Relaxed structures: NpAs

One point defect at a time was put into NpAs: Np vacancy; C interstitial. The perfect cell has 32 atoms. In each cell the atoms and the lattice relaxed.

A neutral Np vacancy in NpAs (Pm-3m), 32-atom cell, spin-polarized, relaxed in PBEsol:
{"group": "Fm-3m", "cell": {"a": 13.706}, "sites": [["As", "32f", 0.1236, 0.1236, 0.1236], ["As", "32f", 0.1266, 0.1266, 0.3734], ["Np", "4a", 0, 0, 0], ["Np", "8c", 0.25, 0.25, 0.25], ["Np", "24d", 0, 0.25, 0.25], ["Np", "24e", 0, 0, 0.2652]]}

A neutral Np vacancy in NpAs (Pm-3m), 32-atom cell, spin-polarized, relaxed in r2SCAN:
{"group": "Fm-3m", "cell": {"a": 14.276}, "sites": [["As", "32f", 0.1233, 0.1233, 0.1233], ["As", "32f", 0.1284, 0.1284, 0.3716], ["Np", "4a", 0, 0, 0], ["Np", "8c", 0.25, 0.25, 0.25], ["Np", "24d", 0, 0.25, 0.25], ["Np", "24e", 0, 0, 0.2725]]}

A neutral C interstitial in NpAs (Pm-3m), 32-atom cell, spin-polarized, relaxed in PBEsol:
{"group": "Fmm2", "cell": {"a": 13.713, "b": 13.839, "c": 13.839}, "sites": [["As", "8d", 0.1246, 0, 0.8787], ["As", "8d", 0.1246, 0, 0.375], ["As", "8d", 0.1269, 0, 0.6269], ["As", "8d", 0.1448, 0, 0.1269], ["As", "16e", 0.1228, 0.25, 0.3769], ["As", "16e", 0.1246, 0.2481, 0.1269], ["C", "4a", 0, 0, 0.1269], ["Np", "8c", 0, 0.1244, 0.5025], ["Np", "8c", 0, 0.1244, 0.7513], ["Np", "8c", 0, 0.125, 0.0019], ["Np", "8c", 0, 0.125, 0.252], ["Np", "16e", 0.2466, 0.1284, 0.7553], ["Np", "16e", 0.2466, 0.1284, 0.4985]]}
